Trigonal Nb6WC2As5 from first principles

This crystal was modelled from Nb6WC2N5 (P3m1; itself made from NbN by substitution) by replacing N by As.

PBEsol: plane-wave DFT (VASP), gave the structure
PET-OMAD-S: machine-learned potential, relaxed for itself

Computing times, on virtual CPUs of a shared server
Method | k-points | One run
PBEsol (VASP) | 11×11×2 | 4.4 min on 4 CPUs
PET-OMAD-S | n/a | under 1 s on 1 CPU
One run is the wall time to compute the 14-atom cell from scratch, at fixed geometry with those k-points, plus any analysis of its bands, orbitals and charges, which differs between methods.

The density of states is a broadened average over interpolated bands, and can be 20% or more from the value at the Fermi level itself. The formation energy's elemental references include diamond-cubic C.

data_Nb6WC2As5
_symmetry_space_group_name_H-M 'P3m1'
_symmetry_Int_Tables_number 156
_cell_length_a 3.222
_cell_length_b 3.222
_cell_length_c 23.586
_cell_angle_alpha 90
_cell_angle_beta 90
_cell_angle_gamma 120
loop_
_atom_site_label
_atom_site_fract_x
_atom_site_fract_y
_atom_site_fract_z
C1 0 0 0.0052
C2 0 0 0.279
As1 0 0 0.142
As2 0 0 0.4164
As3 0 0 0.5692
As4 0 0 0.7215
As5 0 0 0.867
Nb1 0.3333 0.6667 0.0638
Nb2 0.3333 0.6667 0.2204
Nb3 0.3333 0.6667 0.3372
Nb4 0.3333 0.6667 0.4923
Nb5 0.3333 0.6667 0.6447
Nb6 0.3333 0.6667 0.9471
W1 0.3333 0.6667 0.7942

Property | PBEsol | PET-OMAD-S
Formation energy (eV/atom) | −0.430 | n/a
Volume per atom (Å³) | 15.15 | 15.10
Bulk modulus (GPa) | n/a | 194
Density of states within 0.4 eV of E_F (states/eV per atom) | 0.39 | n/a

It has no band gap in PBEsol, and the states at the Fermi level are mainly Nb d.

At 0 K, PET-OMAD-S finds no imaginary vibration in a supercell of 56 atoms.